Relaxed structures: Ga3Al4P6As

In Ga3Al4P6As, one Ga atom in 9 (site 1 of 3) was replaced by Si, In or Pb. All runs used one cell of 42 atoms, in which the atoms and the lattice relaxed.

Ga3Al4P6As (Cm), relaxed in r2SCAN+rVV10:
{"group": "Cm", "cell": {"a": 16.903, "b": 3.878, "c": 9.496, "beta": 111.99}, "sites": [["Al", "2a", 0.139, 0, 0.425], ["Al", "2a", 0.2128, 0.5, 0.1438], ["Al", "2a", 0.3611, 0.5, 0.5698], ["Al", "2a", 0.4281, 0, 0.2843], ["As", "2a", 0.2857, 0, 0.6073], ["Ga", "2a", 0.0734, 0.5, 0.7165], ["Ga", "2a", 0.2864, 0, 0.8638], ["Ga", "2a", 0.4993, 0.5, 0.9973], ["P", "2a", 0.0024, 0, 0.7506], ["P", "2a", 0.0698, 0.5, 0.4644], ["P", "2a", 0.1411, 0, 0.1773], ["P", "2a", 0.2149, 0.5, 0.8963], ["P", "2a", 0.3566, 0.5, 0.3178], ["P", "2a", 0.4295, 0, 0.0359]]}

Si substituting for Ga (site 1 of 3) in Ga3Al4P6As (Cm), 1 in 9, relaxed in r2SCAN:
42
Lattice="3.5261 0 -8.8127 8.3946 -5.8476 0.0082 -8.3946 -5.8476 -0.0082" pbc="T T T"
P 2.273 -9.696 -8.502
P 2.273 -5.898 -8.502
P 2.22 -1.949 -8.506
Al 6.577 -5.832 -7.563
Al -1.817 -3.914 -7.571
Al -1.809 -7.797 -7.532
P 5.211 -7.797 -7.298
P -3.126 -5.85 -7.247
P 5.268 -3.896 -7.239
Al 1.311 -9.732 -6.305
Al 1.311 -5.862 -6.305
Al 1.312 -1.949 -6.323
P -0.004 -7.797 -5.989
P 8.39 -5.847 -6.033
P -0.005 -3.899 -6.042
Al 4.323 -7.797 -5.071
Al -4.05 -5.846 -5.07
Al 4.344 -3.9 -5.062
P 3.039 -9.743 -4.701
P 3.039 -5.851 -4.701
P 3.052 -1.949 -4.724
Al -0.829 -7.797 -3.772
Al 7.587 -5.845 -3.805
Al -0.807 -3.901 -3.814
As 6.186 -7.797 -3.496
As -2.211 -5.842 -3.47
As 6.184 -3.904 -3.462
Ga 2.238 -9.77 -2.464
Ga 2.238 -5.824 -2.464
Ga 2.239 -1.949 -2.499
P -7.476 -5.856 -2.208
P 0.919 -3.89 -2.2
P 0.901 -7.797 -2.112
Ga 5.302 -7.797 -1.219
Ga -3.095 -5.872 -1.212
Ga 5.299 -3.874 -1.204
P -4.421 -7.797 -0.901
P 4.006 -5.84 -0.903
P -4.389 -3.906 -0.911
Si -0.014 -7.797 -0.012
Ga 0.01 -3.886 -0.026
Ga 0.01 -0.013 -0.026

Si substituting for Ga (site 1 of 3) in Ga3Al4P6As (Cm), 1 in 9, relaxed in PBEsol:
42
Lattice="3.5205 0 -8.7984 8.385 -5.8292 0.0097 -8.385 -5.8292 -0.0097" pbc="T T T"
P 2.266 -9.665 -8.491
P 2.266 -5.88 -8.491
P 2.217 -1.943 -8.495
Al -1.818 -3.901 -7.559
Al -1.812 -7.772 -7.518
Al 6.567 -5.814 -7.55
P 5.202 -7.772 -7.286
P -3.131 -5.83 -7.237
P 5.254 -3.885 -7.228
Al 1.309 -9.699 -6.295
Al 1.309 -5.846 -6.295
Al 1.31 -1.943 -6.314
P -0.009 -7.772 -5.982
P 8.379 -5.828 -6.029
P -0.006 -3.887 -6.038
Al 4.314 -7.772 -5.065
Al -4.051 -5.827 -5.062
Al 4.334 -3.888 -5.053
P 3.03 -9.712 -4.688
P 3.03 -5.833 -4.688
P 3.043 -1.943 -4.712
Al -0.823 -7.772 -3.764
Al 7.585 -5.826 -3.801
Al -0.8 -3.889 -3.811
As 6.178 -7.772 -3.491
As -2.211 -5.823 -3.463
As 6.174 -3.892 -3.453
Ga 2.24 -9.738 -2.456
Ga 2.24 -5.806 -2.456
Ga 2.238 -1.943 -2.491
P -7.464 -5.837 -2.205
P 0.921 -3.878 -2.196
P 0.908 -7.772 -2.11
Ga 5.298 -7.772 -1.216
Ga -3.093 -5.855 -1.207
Ga 5.292 -3.86 -1.197
P -4.418 -7.772 -0.898
P 4.004 -5.822 -0.9
P -4.381 -3.893 -0.91
Si -0.009 -7.772 -0.016
Ga 0.012 -3.876 -0.031
Ga 0.012 -0.01 -0.031

Si substituting for Ga (site 1 of 3) in Ga3Al4P6As (Cm), 1 in 9, relaxed in r2SCAN+rVV10:
42
Lattice="3.5166 0 -8.793 8.3745 -5.8351 0.0092 -8.3745 -5.8351 -0.0092" pbc="T T T"
P 2.266 -9.676 -8.485
P 2.266 -5.884 -8.485
P 2.213 -1.945 -8.488
Al -1.815 -3.906 -7.555
Al -1.807 -7.78 -7.516
Al 6.559 -5.819 -7.546
P 5.197 -7.78 -7.281
P -3.122 -5.837 -7.232
P 5.253 -3.888 -7.223
Al 1.307 -9.711 -6.292
Al 1.307 -5.849 -6.292
Al 1.308 -1.945 -6.309
P -0.005 -7.78 -5.977
P 8.369 -5.835 -6.021
P -0.006 -3.89 -6.03
Al 4.312 -7.78 -5.058
Al -4.042 -5.834 -5.058
Al 4.333 -3.892 -5.049
P 3.03 -9.722 -4.689
P 3.03 -5.838 -4.689
P 3.044 -1.945 -4.712
Al -0.826 -7.78 -3.763
Al 7.57 -5.833 -3.796
Al -0.805 -3.892 -3.805
As 6.171 -7.78 -3.488
As -2.206 -5.83 -3.461
As 6.169 -3.895 -3.452
Ga 2.233 -9.748 -2.457
Ga 2.233 -5.812 -2.457
Ga 2.234 -1.945 -2.491
P -7.457 -5.844 -2.203
P 0.918 -3.881 -2.194
P 0.902 -7.78 -2.108
Ga 5.289 -7.78 -1.217
Ga -3.088 -5.86 -1.209
Ga 5.286 -3.866 -1.2
P -4.41 -7.78 -0.9
P 3.997 -5.828 -0.901
P -4.377 -3.897 -0.91
Si -0.014 -7.78 -0.013
Ga 0.009 -3.877 -0.028
Ga 0.009 -0.013 -0.028

In substituting for Ga (site 1 of 3) in Ga3Al4P6As (Cm), 1 in 9, relaxed in r2SCAN:
42
Lattice="3.5804 0 -8.8578 8.5018 -5.8529 -0.0007 -8.5018 -5.8529 0.0007" pbc="T T T"
P 2.172 -9.866 -8.523
P 2.172 -5.742 -8.523
P 2.248 -1.951 -8.524
Al -1.815 -7.804 -7.604
Al 6.71 -5.838 -7.566
Al -1.791 -3.917 -7.566
P -3.149 -5.857 -7.293
P 5.353 -3.898 -7.294
P 5.453 -7.804 -7.191
Al 1.33 -9.771 -6.318
Al 1.33 -5.836 -6.318
Al 1.344 -1.951 -6.325
P 0.007 -7.804 -6.072
P 8.511 -5.857 -6.011
P 0.009 -3.898 -6.01
Al 4.443 -7.804 -5.058
Al -4.068 -5.86 -5.104
Al 4.434 -3.895 -5.105
P 3.127 -9.763 -4.766
P 3.127 -5.845 -4.766
P 3.113 -1.951 -4.745
Al -0.834 -7.804 -3.856
Al 7.671 -5.858 -3.794
Al -0.831 -3.897 -3.793
As -2.237 -5.853 -3.48
As 6.265 -3.902 -3.481
As 6.265 -7.804 -3.437
Ga 2.273 -9.766 -2.547
Ga 2.273 -5.842 -2.547
Ga 2.26 -1.951 -2.519
P 0.974 -7.804 -2.348
P -7.569 -5.852 -2.207
P 0.932 -3.902 -2.208
Ga 5.348 -7.804 -1.184
Ga -3.177 -5.832 -1.221
Ga 5.325 -3.922 -1.222
P -4.479 -7.804 -0.932
P 3.998 -5.864 -0.921
P -4.503 -3.891 -0.921
In -0.005 -7.804 -0.027
Ga -0.004 -3.877 -0.022
Ga -0.004 -0.025 -0.022

In substituting for Ga (site 1 of 3) in Ga3Al4P6As (Cm), 1 in 9, relaxed in PBEsol:
42
Lattice="3.5734 0 -8.8407 8.4858 -5.8418 -0.0004 -8.4858 -5.8418 0.0004" pbc="T T T"
P 2.17 -9.846 -8.509
P 2.17 -5.732 -8.509
P 2.247 -1.947 -8.51
Al -1.815 -7.789 -7.591
Al 6.695 -5.825 -7.552
Al -1.791 -3.911 -7.552
P -3.148 -5.846 -7.283
P 5.338 -3.89 -7.283
P 5.438 -7.789 -7.18
Al 1.329 -9.752 -6.306
Al 1.329 -5.826 -6.306
Al 1.342 -1.947 -6.314
P 0.006 -7.789 -6.065
P 8.494 -5.847 -6.003
P 0.009 -3.89 -6.002
Al -4.063 -5.85 -5.096
Al 4.423 -3.887 -5.097
Al 4.432 -7.789 -5.048
P 3.119 -9.745 -4.752
P 3.119 -5.834 -4.752
P 3.103 -1.947 -4.732
Al -0.829 -7.789 -3.85
Al 7.661 -5.847 -3.787
Al -0.825 -3.889 -3.787
As -2.234 -5.842 -3.471
As 6.252 -3.894 -3.472
As 6.252 -7.789 -3.426
Ga 2.27 -9.747 -2.539
Ga 2.27 -5.831 -2.539
Ga 2.258 -1.947 -2.511
P 0.975 -7.789 -2.34
P -7.55 -5.841 -2.202
P 0.936 -3.895 -2.202
Ga 5.337 -7.789 -1.175
Ga -3.172 -5.822 -1.215
Ga 5.314 -3.914 -1.216
P -4.468 -7.789 -0.93
P 3.992 -5.853 -0.919
P -4.494 -3.884 -0.919
In -0.006 -7.789 -0.028
Ga -0.004 -3.87 -0.026
Ga -0.004 -0.024 -0.026

In substituting for Ga (site 1 of 3) in Ga3Al4P6As (Cm), 1 in 9, relaxed in r2SCAN+rVV10:
42
Lattice="3.5722 0 -8.8375 8.4822 -5.8394 -0.0007 -8.4822 -5.8394 0.0007" pbc="T T T"
P 2.167 -9.844 -8.505
P 2.167 -5.728 -8.505
P 2.244 -1.946 -8.506
Al -1.812 -7.786 -7.588
Al 6.694 -5.824 -7.55
Al -1.788 -3.909 -7.549
P -3.143 -5.843 -7.278
P 5.339 -3.889 -7.278
P 5.439 -7.786 -7.175
Al 1.327 -9.749 -6.304
Al 1.327 -5.823 -6.304
Al 1.341 -1.946 -6.311
P 0.006 -7.786 -6.06
P 8.491 -5.844 -5.997
P 0.008 -3.889 -5.997
Al -4.059 -5.847 -5.092
Al 4.424 -3.886 -5.093
Al 4.433 -7.786 -5.045
P 3.12 -9.741 -4.753
P 3.12 -5.831 -4.753
P 3.105 -1.946 -4.732
Al -0.832 -7.786 -3.847
Al 7.654 -5.845 -3.784
Al -0.828 -3.888 -3.783
As -2.232 -5.84 -3.471
As 6.25 -3.893 -3.472
As 6.25 -7.786 -3.427
Ga 2.269 -9.744 -2.54
Ga 2.269 -5.828 -2.54
Ga 2.256 -1.946 -2.512
P 0.973 -7.786 -2.343
P -7.55 -5.839 -2.202
P 0.932 -3.894 -2.202
Ga 5.336 -7.786 -1.18
Ga -3.17 -5.819 -1.219
Ga 5.312 -3.913 -1.219
P -4.467 -7.786 -0.93
P 3.99 -5.851 -0.92
P -4.493 -3.882 -0.919
In -0.006 -7.786 -0.028
Ga -0.004 -3.868 -0.024
Ga -0.004 -0.025 -0.024

Pb substituting for Ga (site 1 of 3) in Ga3Al4P6As (Cm), 1 in 9, relaxed in r2SCAN:
42
Lattice="3.5947 0 -8.893 8.5213 -5.8723 -0.0065 -8.5213 -5.8723 0.0065" pbc="T T T"
P 2.11 -10.013 -8.531
P 2.11 -5.646 -8.531
P 2.255 -1.957 -8.545
Al -1.81 -7.83 -7.653
Al 6.749 -5.845 -7.585
Al -1.773 -3.942 -7.578
P -3.143 -5.881 -7.322
P 5.378 -3.906 -7.329
P 5.556 -7.83 -7.133
Al 1.329 -9.816 -6.319
Al 1.329 -5.844 -6.319
Al 1.352 -1.957 -6.339
P 0.011 -7.83 -6.122
P 8.535 -5.881 -6.011
P 0.014 -3.906 -6.004
Al 4.463 -7.83 -5.051
Al -4.064 -5.887 -5.13
Al 4.458 -3.9 -5.136
P 3.156 -9.806 -4.797
P 3.156 -5.853 -4.797
P 3.129 -1.957 -4.765
Al -0.846 -7.83 -3.913
Al 7.682 -5.884 -3.798
Al -0.84 -3.903 -3.792
As -2.239 -5.873 -3.49
As 6.282 -3.914 -3.497
As 6.275 -7.83 -3.421
Ga 2.292 -9.814 -2.582
Ga 2.292 -5.846 -2.582
P 1.031 -7.83 -2.516
Ga 2.267 -1.957 -2.537
P -7.585 -5.873 -2.208
P 0.936 -3.914 -2.215
Ga 5.353 -7.83 -1.173
Ga -3.206 -5.837 -1.234
Ga 5.316 -3.95 -1.241
P -4.486 -7.83 -0.944
P 3.989 -5.89 -0.925
P -4.532 -3.897 -0.918
Pb -0.012 -7.83 -0.051
Ga 0.002 -3.868 -0.021
Ga 0.002 -0.047 -0.021

Pb substituting for Ga (site 1 of 3) in Ga3Al4P6As (Cm), 1 in 9, relaxed in PBEsol:
42
Lattice="3.5868 0 -8.8742 8.5019 -5.8606 -0.0068 -8.5019 -5.8606 0.0068" pbc="T T T"
P 2.11 -9.992 -8.515
P 2.11 -5.636 -8.515
P 2.254 -1.954 -8.531
Al -1.809 -7.814 -7.638
Al 6.732 -5.829 -7.571
Al -1.77 -3.939 -7.564
P -3.141 -5.87 -7.31
P 5.361 -3.898 -7.317
P 5.541 -7.814 -7.12
Al 1.328 -9.794 -6.303
Al 1.328 -5.834 -6.303
Al 1.351 -1.954 -6.33
P 0.011 -7.814 -6.112
P 8.516 -5.87 -6.004
P 0.014 -3.898 -5.997
Al -4.058 -5.877 -5.12
Al 4.444 -3.891 -5.127
Al 4.446 -7.814 -5.04
P 3.145 -9.786 -4.781
P 3.145 -5.842 -4.781
P 3.118 -1.954 -4.752
Al -0.844 -7.814 -3.906
Al 7.668 -5.875 -3.793
Al -0.834 -3.893 -3.786
As -2.235 -5.86 -3.481
As 6.267 -3.908 -3.488
As 6.258 -7.814 -3.411
Ga 2.288 -9.796 -2.571
Ga 2.288 -5.833 -2.571
P 1.028 -7.814 -2.5
Ga 2.264 -1.954 -2.531
P -7.563 -5.863 -2.203
P 0.939 -3.905 -2.21
Ga 5.34 -7.814 -1.165
Ga -3.198 -5.827 -1.229
Ga 5.303 -3.94 -1.236
P -4.474 -7.814 -0.943
P 3.983 -5.878 -0.923
P -4.519 -3.89 -0.916
Pb -0.013 -7.814 -0.045
Ga 0.004 -3.86 -0.027
Ga 0.004 -0.047 -0.027

Pb substituting for Ga (site 1 of 3) in Ga3Al4P6As (Cm), 1 in 9, relaxed in r2SCAN+rVV10:
42
Lattice="3.5868 0 -8.8731 8.4992 -5.858 -0.0078 -8.4992 -5.858 0.0078" pbc="T T T"
P 2.107 -9.988 -8.512
P 2.107 -5.633 -8.512
P 2.252 -1.953 -8.528
Al -1.805 -7.811 -7.637
Al 6.73 -5.83 -7.569
Al -1.769 -3.933 -7.562
P -3.136 -5.867 -7.306
P 5.364 -3.897 -7.314
P 5.536 -7.811 -7.12
Al 1.327 -9.791 -6.303
Al 1.327 -5.83 -6.303
Al 1.35 -1.953 -6.326
P 0.011 -7.811 -6.109
P 8.512 -5.867 -5.999
P 0.013 -3.896 -5.991
Al -4.052 -5.874 -5.117
Al 4.447 -3.889 -5.124
Al 4.449 -7.811 -5.039
P 3.148 -9.784 -4.784
P 3.148 -5.838 -4.784
P 3.121 -1.953 -4.753
Al -0.844 -7.811 -3.905
Al 7.663 -5.871 -3.79
Al -0.837 -3.892 -3.782
As -2.232 -5.859 -3.479
As 6.267 -3.905 -3.487
As 6.257 -7.811 -3.413
Ga 2.289 -9.792 -2.575
Ga 2.289 -5.829 -2.575
P 1.033 -7.811 -2.514
Ga 2.263 -1.953 -2.531
P -7.564 -5.86 -2.201
P 0.936 -3.904 -2.208
Ga 5.339 -7.811 -1.17
Ga -3.196 -5.823 -1.23
Ga 5.303 -3.94 -1.238
P -4.472 -7.811 -0.942
P 3.98 -5.876 -0.923
P -4.52 -3.888 -0.915
Pb -0.014 -7.811 -0.058
Ga 0.002 -3.859 -0.023
Ga 0.002 -0.047 -0.023
